Relaxed structures: Au6CuIn3

In Au6CuIn3, one Au atom in 24 (next to 5 Au, 1 Cu and 5 In) was replaced by Ga or Pd. All runs used one cell of 40 atoms, in which the atoms and the lattice relaxed.

Au6CuIn3 (R-3), relaxed in r2SCAN:
{"group": "R-3", "cell": {"a": 11.89, "c": 9.27}, "sites": [["Au", "18f", 0.0507, 0.2284, 0.0866], ["Au", "18f", 0.0607, 0.234, 0.4162], ["Cu", "3a", 0, 0, 0], ["Cu", "3b", 0, 0, 0.5], ["In", "18f", 0.0547, 0.2211, 0.7424]]}

Au6CuIn3 (R-3), relaxed in PBEsol:
{"group": "R-3", "cell": {"a": 11.837, "c": 9.095}, "sites": [["Au", "18f", 0.0523, 0.231, 0.0836], ["Au", "18f", 0.0607, 0.2348, 0.4168], ["Cu", "3a", 0, 0, 0], ["Cu", "3b", 0, 0, 0.5], ["In", "18f", 0.0539, 0.2191, 0.7448]]}

Au6CuIn3 (R-3), relaxed in HSE06:
{"group": "R-3", "cell": {"a": 11.996, "c": 9.116}, "sites": [["Au", "18f", 0.0524, 0.2315, 0.0829], ["Au", "18f", 0.0613, 0.2352, 0.4167], ["Cu", "3a", 0, 0, 0], ["Cu", "3b", 0, 0, 0.5], ["In", "18f", 0.0544, 0.2196, 0.7445]]}

Ga substituting for Au (next to 5 Au, 1 Cu and 5 In) in Au6CuIn3 (R-3), 1 in 24, relaxed in r2SCAN:
40
Lattice="0.012 6.8929 6.1785 6.0261 3.4461 -6.1662 -5.9097 3.3651 -6.0988" pbc="T T T"
Au 1.778 5.015 -8.514
Au -2.232 6.192 -8.45
Au 0.837 9.19 -8.416
Cu 0.179 6.824 -7.488
Ga 4.285 5.29 -7.021
Au -3.452 3.918 -6.884
Au -0.609 4.392 -6.909
Au 2.715 7.346 -6.923
Au -0.696 11.315 -6.855
Au -1.632 8.585 -6.816
Au 3.575 3.153 -5.502
In 0.822 9.103 -5.481
In -2.236 6.211 -5.396
In 1.56 5.182 -5.331
Au 2.477 7.4 -3.882
In -3.649 3.942 -3.796
Au -1.539 8.694 -3.84
In -0.602 11.438 -3.836
Au -0.781 4.427 -3.727
In 4.373 5.188 -3.683
Cu 0.056 6.815 -3.052
In 3.643 9.624 -2.394
In 0.828 2.345 -2.346
In -4.292 8.564 -2.265
Au 1.772 5.064 -2.225
Au -2.405 6.387 -2.244
Au 0.799 9.17 -2.208
In -0.571 4.754 -0.669
In 2.355 7.403 -0.59
In -1.584 8.576 -0.599
Au 0.588 2.347 0.68
Au -2.411 6.279 0.817
Au -4.272 8.491 0.843
Au 0.745 9.293 0.829
Au 1.828 5.003 0.859
Cu 0.069 6.847 1.486
Au -0.645 4.434 2.336
Au 2.486 7.527 2.334
Au -1.618 8.569 2.581
Cu -0.038 6.931 5.889

Ga substituting for Au (next to 5 Au, 1 Cu and 5 In) in Au6CuIn3 (R-3), 1 in 24, relaxed in PBEsol:
40
Lattice="0.0012 6.859 6.0536 5.9923 3.4285 -6.0513 -5.8842 3.3647 -5.9833" pbc="T T T"
Au 1.808 5.002 -8.291
Au -2.263 6.175 -8.266
Au 0.799 9.186 -8.234
Cu 0.155 6.804 -7.359
Ga 4.246 5.289 -6.861
Au -0.62 4.37 -6.781
Au 2.67 7.357 -6.773
Au -3.432 3.931 -6.739
Au -1.643 8.57 -6.684
Au -0.688 11.252 -6.71
Au 3.548 3.072 -5.387
In -2.215 6.208 -5.274
In 0.786 9.056 -5.315
In 1.559 5.162 -5.232
Au 2.488 7.367 -3.768
In -3.651 3.939 -3.706
Au -0.754 4.395 -3.67
Au -1.591 8.666 -3.719
In -0.593 11.425 -3.747
In 4.361 5.135 -3.639
Cu 0.047 6.795 -2.982
In 0.78 2.29 -2.317
In 3.672 9.619 -2.34
Au 1.766 5.008 -2.216
Au -2.426 6.313 -2.236
In -4.293 8.552 -2.227
Au 0.806 9.178 -2.222
In -0.569 4.743 -0.682
In 2.322 7.363 -0.641
In -1.578 8.526 -0.647
Au 0.601 2.343 0.675
Au 1.808 4.983 0.826
Au -2.421 6.243 0.785
Au -4.236 8.462 0.813
Au 0.733 9.249 0.779
Cu 0.054 6.82 1.47
Au -0.658 4.405 2.269
Au 2.483 7.501 2.253
Au -1.673 8.565 2.423
Cu -0.056 6.9 5.742

Ga substituting for Au (next to 5 Au, 1 Cu and 5 In) in Au6CuIn3 (R-3), 1 in 24, relaxed in HSE06:
40
Lattice="-0.0035 6.9691 6.0518 6.0788 3.4716 -6.0409 -5.9759 3.4163 -5.9745" pbc="T T T"
Au 1.834 5.071 -8.276
Au -2.309 6.271 -8.255
Au 0.805 9.317 -8.227
Cu 0.145 6.902 -7.35
Au -0.634 4.435 -6.759
Ga 4.293 5.368 -6.844
Au 2.701 7.46 -6.761
Au -3.486 4.001 -6.731
Au -1.673 8.7 -6.654
Au -0.711 11.416 -6.686
Au 3.605 3.121 -5.378
In -2.263 6.306 -5.267
In 0.795 9.202 -5.302
In 1.592 5.225 -5.222
Au 2.521 7.478 -3.752
In -3.709 4.001 -3.708
Au -0.769 4.456 -3.67
Au -1.634 8.807 -3.686
In -0.608 11.597 -3.721
In 4.407 5.222 -3.615
Cu 0.039 6.901 -2.986
In 0.791 2.33 -2.327
In 3.716 9.759 -2.336
Au 1.778 5.08 -2.208
Au -2.464 6.397 -2.235
In -4.351 8.671 -2.212
Au 0.816 9.322 -2.219
In -0.59 4.796 -0.675
In 2.364 7.469 -0.639
In -1.612 8.667 -0.636
Au 0.588 2.373 0.669
Au 1.824 5.058 0.829
Au -2.455 6.338 0.778
Au -4.3 8.59 0.809
Au 0.745 9.383 0.769
Cu 0.053 6.927 1.492
Au -0.668 4.474 2.279
Au 2.523 7.619 2.259
Au -1.709 8.701 2.433
Cu -0.055 7.001 5.729

Pd substituting for Au (next to 5 Au, 1 Cu and 5 In) in Au6CuIn3 (R-3), 1 in 24, relaxed in r2SCAN:
40
Lattice="0.0001 6.8653 6.1344 5.9313 3.4388 -6.1415 -5.9511 3.4502 -6.1548" pbc="T T T"
Au -2.459 6.277 -8.51
Au 0.646 9.288 -8.515
Au 1.755 5.111 -8.439
Cu -0.035 6.885 -7.722
Au -3.494 3.937 -6.955
Au -1.797 8.679 -7.002
Au -0.669 4.476 -6.912
Pd 4.231 5.275 -6.858
Au 2.382 7.516 -6.917
Au -0.73 11.357 -6.947
In 1.67 5.162 -5.475
In -2.318 6.338 -5.494
In 0.631 9.156 -5.466
Au -0.761 4.558 -3.888
In 4.313 5.159 -3.889
Au -1.681 8.7 -3.898
In -3.621 4.023 -3.787
Au 2.417 7.407 -3.826
In -0.68 11.457 -3.767
Cu -0.005 6.897 -3.061
In -4.279 8.58 -2.404
In 0.609 2.22 -2.272
Au 1.616 5.011 -2.309
Au -2.406 6.359 -2.254
Au 0.743 9.253 -2.287
In 3.67 9.81 -2.273
In -0.718 4.526 -0.69
In 2.276 7.432 -0.724
In -1.625 8.578 -0.657
Au 0.765 2.349 0.746
Au 1.73 5.088 0.737
Au 3.54 9.736 0.747
Au -2.453 6.242 0.805
Au -4.288 8.502 0.809
Au 0.67 9.31 0.806
Cu -0.018 6.887 1.487
Au -0.676 4.499 2.329
Au 2.4 7.5 2.301
Au -1.742 8.671 2.361
Cu 0.006 6.866 6.047

Pd substituting for Au (next to 5 Au, 1 Cu and 5 In) in Au6CuIn3 (R-3), 1 in 24, relaxed in PBEsol:
40
Lattice="-0.0008 6.8316 6.017 5.9054 3.4246 -6.0277 -5.9245 3.4365 -6.0398" pbc="T T T"
Au 1.752 5.075 -8.278
Au -2.467 6.242 -8.321
Au 0.652 9.263 -8.33
Cu -0.031 6.854 -7.597
Au -1.784 8.641 -6.86
Au -3.464 3.949 -6.788
Au -0.667 4.455 -6.783
Au 2.384 7.477 -6.797
Au -0.747 11.292 -6.795
Pd 4.2 5.257 -6.726
In 1.652 5.148 -5.351
In -2.286 6.317 -5.347
In 0.629 9.09 -5.337
Au -0.748 4.499 -3.782
In 4.306 5.121 -3.806
Au -1.697 8.684 -3.788
In -3.636 3.991 -3.735
Au 2.424 7.39 -3.748
In -0.675 11.438 -3.724
Cu -0.008 6.864 -3.019
Au 1.64 4.996 -2.281
Au -2.422 6.314 -2.252
In -4.292 8.564 -2.332
Au 0.745 9.231 -2.272
In 0.597 2.187 -2.238
In 3.677 9.769 -2.245
In -0.707 4.519 -0.709
In 2.258 7.397 -0.725
In -1.601 8.532 -0.693
Au 0.754 2.364 0.724
Au 1.73 5.058 0.729
Au -4.251 8.438 0.747
Au 3.502 9.696 0.723
Au -2.439 6.214 0.771
Au 0.67 9.267 0.783
Cu -0.016 6.851 1.479
Au -0.675 4.453 2.263
Au 2.403 7.464 2.251
Au -1.756 8.642 2.277
Cu 0.004 6.833 5.942

Pd substituting for Au (next to 5 Au, 1 Cu and 5 In) in Au6CuIn3 (R-3), 1 in 24, relaxed in HSE06:
40
Lattice="0.0066 6.9211 6.0211 5.9823 3.4769 -6.0331 -6.0123 3.4867 -6.0568" pbc="T T T"
Au 1.772 5.155 -8.294
Au -2.506 6.324 -8.338
Au 0.649 9.401 -8.342
Cu -0.037 6.953 -7.599
Au -1.823 8.766 -6.887
Au -3.518 4.015 -6.795
Au -0.675 4.513 -6.793
Au 2.415 7.595 -6.804
Au -0.762 11.455 -6.813
Pd 4.252 5.339 -6.718
In 1.68 5.217 -5.366
In -2.319 6.401 -5.364
In 0.628 9.227 -5.353
Au -0.764 4.554 -3.775
In 4.367 5.184 -3.816
Au 2.462 7.498 -3.753
Au -1.725 8.805 -3.798
In -3.686 4.053 -3.74
In -0.683 11.588 -3.735
Cu -0.008 6.958 -3.033
In -4.348 8.686 -2.352
Au 1.669 5.065 -2.302
Au -2.461 6.403 -2.269
Au 0.751 9.361 -2.291
In 3.724 9.907 -2.25
In 0.59 2.215 -2.246
In -0.71 4.578 -0.709
In 2.291 7.506 -0.735
In -1.633 8.655 -0.701
Au 0.775 2.406 0.723
Au 1.77 5.134 0.722
Au -4.307 8.553 0.726
Au 3.545 9.819 0.716
Au -2.473 6.294 0.768
Au 0.673 9.393 0.78
Cu -0.013 6.94 1.477
Au -0.674 4.504 2.257
Au 2.442 7.572 2.251
Au -1.788 8.753 2.272
Cu 0.008 6.929 5.957
